Relaxed structures: Bi2O2Se

In Bi2O2Se, a fraction x of the Bi atoms was replaced by Sc. Every composition used one cell of 10 atoms with 4 of these sites, and the atoms and the lattice relaxed.

Bi2O2Se (I4/mmm), relaxed in PBE:
{"group": "I4/mmm", "cell": {"a": 3.926, "c": 12.419}, "sites": [["Bi", "4e", 0, 0, 0.3527], ["O", "4d", 0, 0.5, 0.25], ["Se", "2a", 0, 0, 0]]}

Sc2O2Se (I4/mmm), relaxed in PBE:
{"group": "I4/mmm", "cell": {"a": 3.629, "c": 11.4}, "sites": [["O", "4d", 0, 0.5, 0.25], ["Sc", "4e", 0, 0, 0.3392], ["Se", "2a", 0, 0, 0]]}
